Relaxed structures: BaZnOS

In BaZnOS, every Zn atom was replaced by Mg, Ca or Cd. Each began in the structure of BaZnOS, and the atoms and the lattice relaxed within its symmetry.

BaCaOS (Cmcm), unstable to distortion according to a learned potential, relaxed in PBEsol:
{"group": "Cmcm", "cell": {"a": 4.3, "b": 13.305, "c": 6.331}, "sites": [["Ba", "4c", 0, 0.1044, 0.25], ["Ca", "4c", 0, 0.389, 0.25], ["O", "4b", 0, 0.5, 0], ["S", "4c", 0, 0.2249, 0.75]]}

BaCdOS (Cmcm), unstable to distortion according to a learned potential, relaxed in PBEsol:
{"group": "Cmcm", "cell": {"a": 4.086, "b": 13.191, "c": 6.224}, "sites": [["Ba", "4c", 0, 0.0981, 0.25], ["Cd", "4c", 0, 0.3835, 0.25], ["O", "4b", 0, 0.5, 0], ["S", "4c", 0, 0.2174, 0.75]]}

BaCdOS (Cmcm), held on the lattice of BaZnOS, relaxed in r2SCAN:
{"group": "Cmcm", "cell": {"a": 3.954, "b": 12.907, "c": 6.124}, "sites": [["Ba", "4c", 0, 0.0959, 0.25], ["Cd", "4c", 0, 0.3812, 0.25], ["O", "4b", 0, 0.5, 0], ["S", "4c", 0, 0.223, 0.75]]}

BaCdOS (Cmcm), held on the lattice of BaZnOS, relaxed in PBEsol:
{"group": "Cmcm", "cell": {"a": 3.912, "b": 12.755, "c": 6.05}, "sites": [["Ba", "4c", 0, 0.0949, 0.25], ["Cd", "4c", 0, 0.3792, 0.25], ["O", "4b", 0, 0.5, 0], ["S", "4c", 0, 0.2258, 0.75]]}
